Relaxed structures: AsI3

A uniaxial stress strained AsI3 along [1-100]. Positive strain is tensile. The atoms and the rest of the lattice relaxed, so that the only stress is the imposed one.

AsI3 (R-3), relaxed in r2SCAN+D3(BJ) (VASP):
{"group": "R-3", "cell": {"a": 7.193, "c": 20.659}, "sites": [["As", "6c", 0, 0, 0.1853], ["I", "18f", 0.0054, 0.3232, 0.7496]]}

AsI3 (R-3), -1% uniaxial strain along [1-100], relaxed in r2SCAN+D3(BJ) (VASP):
{"group": "P-1", "cell": {"a": 7.142, "b": 7.143, "c": 8.02, "alpha": 63.67, "beta": 63.9, "gamma": 60.6}, "sites": [["As", "2i", 0.1851, 0.1851, 0.4456], ["I", "2i", 0.0678, 0.4264, 0.7511], ["I", "2i", 0.2436, 0.9325, 0.2484], ["I", "2i", 0.4253, 0.7536, 0.7503]]}

AsI3 (R-3), -1% uniaxial strain along [1-100], relaxed in rev-vdW-DF2 (VASP):
{"group": "P-1", "cell": {"a": 7.071, "b": 7.071, "c": 7.852, "alpha": 63.32, "beta": 63.56, "gamma": 60.62}, "sites": [["As", "2i", 0.1699, 0.1698, 0.4916], ["I", "2i", 0.0742, 0.4201, 0.7509], ["I", "2i", 0.2431, 0.927, 0.2483], ["I", "2i", 0.418, 0.7555, 0.7511]]}

AsI3 (R-3), +1% uniaxial strain along [1-100], relaxed in r2SCAN+D3(BJ) (VASP):
{"group": "P-1", "cell": {"a": 7.182, "b": 7.244, "c": 8.029, "alpha": 90.34, "beta": 116.38, "gamma": 119.72}, "sites": [["As", "2i", 0.3721, 0.1865, 0.5578], ["I", "2i", 0.1797, 0.9361, 0.7522], ["I", "2i", 0.1812, 0.755, 0.2485], ["I", "2i", 0.4955, 0.4281, 0.2491]]}

AsI3 (R-3), +1% uniaxial strain along [1-100], relaxed in rev-vdW-DF2 (VASP):
{"group": "P-1", "cell": {"a": 7.104, "b": 7.169, "c": 7.838, "alpha": 90.41, "beta": 116.7, "gamma": 119.7}, "sites": [["As", "2i", 0.34, 0.1705, 0.5095], ["I", "2i", 0.1715, 0.9291, 0.7513], ["I", "2i", 0.1765, 0.7581, 0.2485], ["I", "2i", 0.4936, 0.42, 0.2494]]}

AsI3 (R-3), +2% uniaxial strain along [1-100], relaxed in r2SCAN+D3(BJ) (VASP):
{"group": "P-1", "cell": {"a": 7.171, "b": 7.295, "c": 8.014, "alpha": 90.69, "beta": 116.12, "gamma": 119.42}, "sites": [["As", "2i", 0.3736, 0.1878, 0.5596], ["I", "2i", 0.1814, 0.9395, 0.7532], ["I", "2i", 0.1818, 0.7553, 0.2484], ["I", "2i", 0.4979, 0.4301, 0.2496]]}

AsI3 (R-3), +2% uniaxial strain along [1-100], relaxed in rev-vdW-DF2 (VASP):
{"group": "P-1", "cell": {"a": 7.086, "b": 7.219, "c": 7.809, "alpha": 90.82, "beta": 116.44, "gamma": 119.39}, "sites": [["As", "2i", 0.341, 0.1716, 0.5104], ["I", "2i", 0.1726, 0.9315, 0.7516], ["I", "2i", 0.1776, 0.7598, 0.2482], ["I", "2i", 0.4952, 0.4211, 0.25]]}

AsI3 (R-3), +2% uniaxial strain along [1-100], other dimensions held, relaxed in r2SCAN+D3(BJ) (VASP):
{"group": "P-1", "cell": {"a": 7.193, "b": 7.301, "c": 8.052, "alpha": 63.33, "beta": 63.47, "gamma": 60.49}, "sites": [["As", "2i", 0.1864, 0.1879, 0.4396], ["I", "2i", 0.066, 0.43, 0.7503], ["I", "2i", 0.2433, 0.9397, 0.2473], ["I", "2i", 0.4256, 0.755, 0.7523]]}

AsI3 (R-3), +2% uniaxial strain along [1-100], other dimensions held, relaxed in rev-vdW-DF2 (VASP):
{"group": "P-1", "cell": {"a": 7.12, "b": 7.227, "c": 7.874, "alpha": 62.97, "beta": 63.12, "gamma": 60.49}, "sites": [["As", "2i", 0.1698, 0.1713, 0.4893], ["I", "2i", 0.0722, 0.4212, 0.7486], ["I", "2i", 0.2415, 0.9323, 0.2492], ["I", "2i", 0.4169, 0.7606, 0.751]]}
